Relaxed structures: Hf

Hydrostatic pressure was applied to Hf. The atoms and the lattice relaxed at each pressure.

Hf (P63/mmc), at 1.5 GPa, relaxed in PBEsol (VASP):
{"group": "P6_3/mmc", "cell": {"a": 3.142, "c": 4.975}, "sites": [["Hf", "2c", "1/3", "2/3", 0.25]]}

Hf (P63/mmc), at 1.5 GPa, relaxed in PBE (GPAW):
{"group": "P6_3/mmc", "cell": {"a": 3.193, "c": 5.044}, "sites": [["Hf", "2c", "1/3", "2/3", 0.25]]}

Hf (P63/mmc), at 1.5 GPa, relaxed in r2SCAN (GPAW):
{"group": "P6_3/mmc", "cell": {"a": 3.19, "c": 5.03}, "sites": [["Hf", "2c", "1/3", "2/3", 0.25]]}

Hf (P63/mmc), at 3 GPa, relaxed in PBEsol (VASP):
{"group": "P6_3/mmc", "cell": {"a": 3.128, "c": 4.958}, "sites": [["Hf", "2c", "1/3", "2/3", 0.25]]}

Hf (P63/mmc), at 3 GPa, relaxed in PBE (GPAW):
{"group": "P6_3/mmc", "cell": {"a": 3.179, "c": 5.024}, "sites": [["Hf", "2c", "1/3", "2/3", 0.25]]}

Hf (P63/mmc), at 3 GPa, relaxed in r2SCAN (GPAW):
{"group": "P6_3/mmc", "cell": {"a": 3.176, "c": 5.01}, "sites": [["Hf", "2c", "1/3", "2/3", 0.25]]}

Hf (P63/mmc), at 4.5 GPa, relaxed in PBEsol (VASP):
{"group": "P6_3/mmc", "cell": {"a": 3.115, "c": 4.942}, "sites": [["Hf", "2c", "1/3", "2/3", 0.25]]}

Hf (P63/mmc), at 4.5 GPa, relaxed in PBE (GPAW):
{"group": "P6_3/mmc", "cell": {"a": 3.166, "c": 5.006}, "sites": [["Hf", "2c", "1/3", "2/3", 0.25]]}

Hf (P63/mmc), at 4.5 GPa, relaxed in r2SCAN (GPAW):
{"group": "P6_3/mmc", "cell": {"a": 3.163, "c": 4.99}, "sites": [["Hf", "2c", "1/3", "2/3", 0.25]]}
